Relaxed structures: TaSi7C8

The amount of N in TaSi7C8 was varied, by putting it in place of one C atom (site 7 of 8) in cells of 64 and 16 atoms. In each cell the atoms and the lattice relaxed.

TaSi7C8 (R3m), relaxed in r2SCAN:
{"group": "R3m", "cell": {"a": 3.111, "c": 61.953}, "sites": [["C", "3a", 0, 0, 0.0043], ["C", "3a", 0, 0, 0.1256], ["C", "3a", 0, 0, 0.2472], ["C", "3a", 0, 0, 0.3779], ["C", "3a", 0, 0, 0.4995], ["C", "3a", 0, 0, 0.6209], ["C", "3a", 0, 0, 0.7518], ["C", "3a", 0, 0, 0.8734], ["Si", "3a", 0, 0, 0.0347], ["Si", "3a", 0, 0, 0.1562], ["Si", "3a", 0, 0, 0.2779], ["Si", "3a", 0, 0, 0.4085], ["Si", "3a", 0, 0, 0.5301], ["Si", "3a", 0, 0, 0.7824], ["Si", "3a", 0, 0, 0.904], ["Ta", "3a", 0, 0, 0.6556]]}

TaSi7C8 (R3m), relaxed in PBEsol:
{"group": "R3m", "cell": {"a": 3.109, "c": 61.902}, "sites": [["C", "3a", 0, 0, 0.1266], ["C", "3a", 0, 0, 0.2483], ["C", "3a", 0, 0, 0.379], ["C", "3a", 0, 0, 0.5005], ["C", "3a", 0, 0, 0.6222], ["C", "3a", 0, 0, 0.7528], ["C", "3a", 0, 0, 0.8744], ["C", "3a", 0, 0, 0.9958], ["Si", "3a", 0, 0, 0.096], ["Si", "3a", 0, 0, 0.2176], ["Si", "3a", 0, 0, 0.4699], ["Si", "3a", 0, 0, 0.5915], ["Si", "3a", 0, 0, 0.722], ["Si", "3a", 0, 0, 0.8437], ["Si", "3a", 0, 0, 0.9654], ["Ta", "3a", 0, 0, 0.3444]]}

TaSi7C8 (R3m), relaxed in HSE03:
{"group": "R3m", "cell": {"a": 3.108, "c": 61.853}, "sites": [["C", "3a", 0, 0, 0.1266], ["C", "3a", 0, 0, 0.2482], ["C", "3a", 0, 0, 0.3791], ["C", "3a", 0, 0, 0.5005], ["C", "3a", 0, 0, 0.6221], ["C", "3a", 0, 0, 0.7528], ["C", "3a", 0, 0, 0.8744], ["C", "3a", 0, 0, 0.9958], ["Si", "3a", 0, 0, 0.096], ["Si", "3a", 0, 0, 0.2176], ["Si", "3a", 0, 0, 0.4699], ["Si", "3a", 0, 0, 0.5915], ["Si", "3a", 0, 0, 0.7221], ["Si", "3a", 0, 0, 0.8437], ["Si", "3a", 0, 0, 0.9653], ["Ta", "3a", 0, 0, 0.3443]]}

TaSi7C8 (R3m), relaxed in HSE06:
{"group": "R3m", "cell": {"a": 3.107, "c": 61.819}, "sites": [["C", "3a", 0, 0, 0.0042], ["C", "3a", 0, 0, 0.1256], ["C", "3a", 0, 0, 0.2472], ["C", "3a", 0, 0, 0.3779], ["C", "3a", 0, 0, 0.4995], ["C", "3a", 0, 0, 0.6209], ["C", "3a", 0, 0, 0.7518], ["C", "3a", 0, 0, 0.8734], ["Si", "3a", 0, 0, 0.0347], ["Si", "3a", 0, 0, 0.1563], ["Si", "3a", 0, 0, 0.2779], ["Si", "3a", 0, 0, 0.4085], ["Si", "3a", 0, 0, 0.5301], ["Si", "3a", 0, 0, 0.7824], ["Si", "3a", 0, 0, 0.904], ["Ta", "3a", 0, 0, 0.6557]]}

N substituting for C (site 7 of 8) in TaSi7C8 (R3m), 3.12% N, relaxed in r2SCAN:
{"group": "R3m", "cell": {"a": 6.211, "c": 62.012}, "sites": [["C", "3a", 0, 0, 0.1268], ["C", "3a", 0, 0, 0.2481], ["C", "3a", 0, 0, 0.3795], ["C", "3a", 0, 0, 0.5003], ["C", "3a", 0, 0, 0.622], ["C", "3a", 0, 0, 0.8743], ["C", "3a", 0, 0, 0.9956], ["C", "9b", 0.0001, 0.5, 0.2481], ["C", "9b", 0.0001, 0.5001, 0.622], ["C", "9b", 0.0002, 0.5001, 0.5005], ["C", "9b", 0.0007, 0.5003, 0.753], ["C", "9b", 0.0009, 0.5005, 0.9955], ["C", "9b", 0.1668, 0.3335, 0.2076], ["C", "9b", 0.1673, 0.3346, 0.7132], ["C", "9b", 0.1677, 0.3354, 0.4599], ["N", "3a", 0, 0, 0.7536], ["Si", "3a", 0, 0, 0.0962], ["Si", "3a", 0, 0, 0.2176], ["Si", "3a", 0, 0, 0.4698], ["Si", "3a", 0, 0, 0.5915], ["Si", "3a", 0, 0, 0.7198], ["Si", "3a", 0, 0, 0.8439], ["Si", "3a", 0, 0, 0.9654], ["Si", "9b", 0, 0.5, 0.5915], ["Si", "9b", 0, 0.5, 0.2177], ["Si", "9b", 0.0003, 0.5002, 0.9653], ["Si", "9b", 0.0024, 0.5012, 0.0962], ["Si", "9b", 0.1667, 0.3333, 0.1772], ["Si", "9b", 0.167, 0.3339, 0.8034], ["Si", "9b", 0.1671, 0.3342, 0.0552], ["Ta", "3a", 0, 0, 0.3442], ["Ta", "9b", 0.0017, 0.5009, 0.3443]]}

N substituting for C (site 7 of 8) in TaSi7C8 (R3m), 3.12% N, relaxed in PBEsol:
{"group": "R3m", "cell": {"a": 6.205, "c": 61.948}, "sites": [["C", "3a", 0, 0, 0.1267], ["C", "3a", 0, 0, 0.2482], ["C", "3a", 0, 0, 0.3793], ["C", "3a", 0, 0, 0.5003], ["C", "3a", 0, 0, 0.6221], ["C", "3a", 0, 0, 0.8743], ["C", "3a", 0, 0, 0.9958], ["C", "9b", 0.0001, 0.5, 0.2482], ["C", "9b", 0.0002, 0.5001, 0.6221], ["C", "9b", 0.0002, 0.5001, 0.5005], ["C", "9b", 0.0008, 0.5004, 0.7529], ["C", "9b", 0.0008, 0.5004, 0.9957], ["C", "9b", 0.1668, 0.3336, 0.2076], ["C", "9b", 0.1671, 0.3343, 0.713], ["C", "9b", 0.1678, 0.3356, 0.4598], ["N", "3a", 0, 0, 0.7533], ["Si", "3a", 0, 0, 0.0962], ["Si", "3a", 0, 0, 0.2176], ["Si", "3a", 0, 0, 0.4697], ["Si", "3a", 0, 0, 0.5916], ["Si", "3a", 0, 0, 0.7202], ["Si", "3a", 0, 0, 0.8439], ["Si", "3a", 0, 0, 0.9655], ["Si", "9b", 0, 0.5, 0.2177], ["Si", "9b", 0.0001, 0.5, 0.5915], ["Si", "9b", 0.0003, 0.5001, 0.9654], ["Si", "9b", 0.0028, 0.5014, 0.0961], ["Si", "9b", 0.1667, 0.3334, 0.1771], ["Si", "9b", 0.167, 0.3339, 0.8034], ["Si", "9b", 0.1671, 0.3341, 0.0551], ["Ta", "3a", 0, 0, 0.3443], ["Ta", "9b", 0.0018, 0.5009, 0.3444]]}

N substituting for C (site 7 of 8) in TaSi7C8 (R3m), 12.5% N, relaxed in r2SCAN (doubtful: the result may have an error that comes from the set-up or the analysis):
16
Lattice="-3.0817 0 0 1.5409 -2.6689 0 1.5409 0.8896 21.5587" pbc="T T T"
C 0 0 0.553
Si 0 0 2.413
C -1.541 -0.89 3.041
Si -1.541 -0.89 4.922
C 0 -1.779 5.555
Si 0 -1.779 7.438
C 0 0 8.07
Si 0 0 9.952
C -1.541 -0.89 10.584
Si 1.541 -0.89 12.467
C 0 -1.779 13.105
Si 0 -1.779 14.983
N 0 0 15.441
C 1.541 -0.89 18.662
Si 0 0 18.823
Ta 1.541 -0.89 21.07

N substituting for C (site 7 of 8) in TaSi7C8 (R3m), 12.5% N, relaxed in PBEsol (doubtful: the result may have an error that comes from the set-up or the analysis):
16
Lattice="-3.0805 0 0 1.5403 -2.6678 0 1.5403 0.8893 21.4069" pbc="T T T"
C 0 0 0.503
Si 0 0 2.366
C -1.54 -0.889 2.993
Si -1.54 -0.889 4.875
C 0 -1.779 5.508
Si 0 -1.779 7.391
C 0 0 8.024
Si 0 0 9.906
C -1.54 -0.889 10.539
Si 1.54 -0.889 12.421
C 0 -1.779 13.059
Si 0 -1.779 14.936
N 0 0 15.403
C 1.54 -0.889 18.481
Si 0 0 18.63
Ta 1.54 -0.889 20.87

N substituting for C (site 7 of 8) in TaSi7C8 (R3m), 12.5% N, relaxed in HSE03 (doubtful: the result may have an error that comes from the set-up or the analysis):
16
Lattice="-3.0778 0 0 1.5389 -2.6654 0 1.5389 0.8885 21.8216" pbc="T T T"
C 0 0 0.635
Si 0 0 2.498
C -1.539 -0.888 3.123
Si -1.539 -0.888 5.003
C 0 -1.777 5.634
Si 0 -1.777 7.515
C 0 0 8.146
Si 0 0 10.027
C -1.539 -0.888 10.658
Si 1.539 -0.888 12.538
C 0 -1.777 13.175
Si 0 -1.777 15.051
N 0 0 15.51
C 1.539 -0.888 19.013
Si 0 0 19.171
Ta 1.539 -0.888 21.421

N substituting for C (site 7 of 8) in TaSi7C8 (R3m), 12.5% N, relaxed in HSE06 (doubtful: the result may have an error that comes from the set-up or the analysis):
16
Lattice="-3.0765 0 0 1.5382 -2.6643 0 1.5382 0.8881 21.8011" pbc="T T T"
C 0 0 0.631
Si 0 0 2.493
C -1.538 -0.888 3.118
Si -1.538 -0.888 4.997
C 0 -1.776 5.629
Si 0 -1.776 7.508
C 0 0 8.139
Si 0 0 10.019
C -1.538 -0.888 10.65
Si 1.538 -0.888 12.529
C 0 -1.776 13.165
Si 0 -1.776 15.041
N 0 0 15.5
C 1.538 -0.888 18.992
Si 0 0 19.149
Ta 1.538 -0.888 21.397
